Relaxed structures: TiCo4Al

In TiCo4Al, one Al atom in 4 was replaced by Ga, In or Pb. All runs used one cell of 24 atoms, in which the atoms and the lattice relaxed.

TiCo4Al (F-43m), relaxed in PBEsol (VASP):
{"group": "F-43m", "cell": {"a": 6.507}, "sites": [["Al", "4d", 0.25, 0.25, 0.75], ["Co", "16e", 0.1242, 0.1242, 0.3758], ["Ti", "4a", 0, 0, 0]]}

In substituting for Al in TiCo4Al (F-43m), 1 in 4, spin-polarized, relaxed in PBEsol (VASP):
{"group": "P-43m", "cell": {"a": 6.554}, "sites": [["Al", "3d", 0, 0, 0.5], ["Co", "4e", 0.1252, 0.1252, 0.1252], ["Co", "12i", 0.1198, 0.3713, 0.3713], ["In", "1b", 0.5, 0.5, 0.5], ["Ti", "4e", 0.2464, 0.2464, 0.7536]]}

Pb substituting for Al in TiCo4Al (F-43m), 1 in 4, spin-polarized, relaxed in PBEsol (VASP):
{"group": "P-43m", "cell": {"a": 6.571}, "sites": [["Al", "3d", 0, 0, 0.5], ["Co", "4e", 0.1248, 0.1248, 0.1248], ["Co", "12i", 0.117, 0.3697, 0.3697], ["Pb", "1b", 0.5, 0.5, 0.5], ["Ti", "4e", 0.2442, 0.2442, 0.7558]]}
